Crystal record: Sn3ZnSeTe3 (R3m)

Sn3ZnSeTe3 was modelled from Cd3ZnSeTe3 (R3m; itself made from Cd4SeTe3 by substitution) by replacing Cd by Sn.

We optimised the atoms and lattice with plane-wave PBE in VASP, keeping the symmetry. We then ran LAK (VASP) on the result. For comparison we relaxed it with the machine-learned potential PET-MAD-S 1.6.

Computing times, on virtual CPUs of a shared server
Method | k-points | One run
PBE (VASP) | 7×7×7 | 4.4 min on 2 CPUs
LAK (VASP) | 7×7×7 | 31 min on 8 CPUs
PET-MAD-S 1.6 | n/a | under 1 s on 1 CPU
One run is the wall time to compute the 8-atom cell from scratch, at fixed geometry with those k-points, plus any analysis of its bands, orbitals and charges, which differs between methods.

The cell's proportions changed by 42% as it relaxed. A machine-learned potential finds that this structure, once disturbed, distorts and gains at least 105 meV per atom. Spin-orbit coupling is left out of the properties listed below, though the crystal holds Te.

Property | Method and value
Band gap (eV) | PBE gives 0.32, LAK gives 0.44
Formation energy (eV/atom) | PBE gives −0.235, PET-MAD-S 1.6 gives −0.269
Volume per atom (Å³) | PBE gives 39.53, PET-MAD-S 1.6 gives 38.87
Harmonic-mean electron mass (m_e) | PBE gives 0.619
Harmonic-mean hole mass (m_e) | PBE gives 0.31

In PBE the gap is indirect; the valence edge is mainly Te p.

At 0 K, PET-MAD-S 1.6 finds a vibration that is very soft or unstable.

data_Sn3ZnSeTe3
_symmetry_space_group_name_H-M 'R3m'
_symmetry_Int_Tables_number 160
_cell_length_a 4.286
_cell_length_b 4.286
_cell_length_c 59.637
_cell_angle_alpha 90
_cell_angle_beta 90
_cell_angle_gamma 120
loop_
_atom_site_label
_atom_site_fract_x
_atom_site_fract_y
_atom_site_fract_z
Zn1 0 0 0.0054
Se1 0 0 0.0509
Sn1 0 0 0.7408
Sn2 0 0 0.4994
Sn3 0 0 0.259
Te1 0 0 0.8048
Te2 0 0 0.5644
Te3 0 0 0.3254

Zn has 1 Se at 2.71 and 3 Te at 2.60 Å.